Tetragonal Sr3ZnIn2 from first principles

Sr3ZnIn2 was built from Sr3MgIn2 (P4/mmm) by replacing Mg by Zn.

Method
r2SCAN: meta-GGA DFT, gave the structure
HSE06: hybrid DFT, relaxed for itself

Computing times, on virtual CPUs of a shared AMD EPYC server
Method | k-points | One run
r2SCAN | 10×10×3 | 41 s on 1 CPU
HSE06 | 8×8×3 | 41 s on 4 CPUs
One run is the wall time to compute the 6-atom cell from scratch, at fixed geometry with those k-points, plus any analysis of its bands, orbitals and charges, which differs between methods.

The plasma energy is the unscreened one, from the bands' slopes on the Fermi surface, which was sampled on a fine grid of its own, and not on the k-mesh. It is not the plasmon's energy, which is shifted by transitions between bands. Among metals that have been measured, Drude fits to optical data mostly come within 10% of such values for simple and noble metals. They are up to about 40% lower for transition metals and their compounds, and lower still for strongly correlated ones. The mean over directions is a root mean square. The product ρλ of resistivity and mean free path follows from the Fermi surface alone, which was sampled on a fine grid of its own, and not on the k-mesh. It assumes one mean free path λ for all electrons, and gives neither ρ nor λ by itself. The smaller it is, the less resistivity a thin film's or wire's surfaces add. As a guide to real films it is rough: among metals that have been measured, fits to resistivity against thickness match it for some, and are larger for most, at times tenfold. The mean over directions is a harmonic one. HSE06 tends to make a metal's bands too wide and its moments too large, so a GGA is often nearer to measurement.

Structure
The crystal is tetragonal (P4/mmm). Its primitive cell in extended XYZ format, in Å:
6
Lattice="3.9118 0 0 0 3.9118 0 0 0 12.5727" pbc="T T T"
Zn 1.956 1.956 6.286
Sr 0 0 0
Sr 0 0 4.34
Sr 0 0 8.233
In 1.956 1.956 2.195
In 1.956 1.956 10.378

Stability
At 0 K, the machine-learned potential PET-OMat-S finds a vibration that is very soft or unstable.

Properties
Property | Method and value
Formation energy (eV/atom) | r2SCAN gives −0.412, HSE06 gives −0.349
Volume per atom (Å³) | r2SCAN gives 32.07, HSE06 gives 32.90
Drude plasma energy (mean over directions), in eV | r2SCAN gives 5.01
Resistivity times mean free path, ρλ (mean over directions), in 10⁻¹⁶ Ω m² | r2SCAN gives 14.5

It has no band gap in r2SCAN. It has none in HSE06 either.